Relaxed structures: Rb2Te5

In Rb2Te5, every Rb atom was replaced by Na or Cs. Each began in the structure of Rb2Te5, and the atoms and the lattice relaxed within its symmetry.

Rb2Te5 (C2/m), relaxed in r2SCAN:
{"group": "C2/m", "cell": {"a": 11.717, "b": 9.279, "c": 5.825, "beta": 116.82}, "sites": [["Rb", "4i", 0.1823, 0.5, 0.3564], ["Te", "2a", 0, 0, 0], ["Te", "8j", 0.0913, 0.2375, 0.7573]]}

Na2Te5 (C2/m), relaxed in r2SCAN:
{"group": "C2/m", "cell": {"a": 9.964, "b": 8.788, "c": 5.906, "beta": 111.97}, "sites": [["Na", "4i", 0.1878, 0.5, 0.3656], ["Te", "2a", 0, 0, 0], ["Te", "8j", 0.0958, 0.2494, 0.7425]]}

Cs2Te5 (C2/m), held on the lattice of Rb2Te5, relaxed in r2SCAN:
{"group": "C2/m", "cell": {"a": 11.707, "b": 9.282, "c": 5.828, "beta": 116.86}, "sites": [["Cs", "4i", 0.1805, 0.5, 0.3601], ["Te", "2a", 0, 0, 0], ["Te", "8j", 0.0904, 0.2348, 0.7574]]}
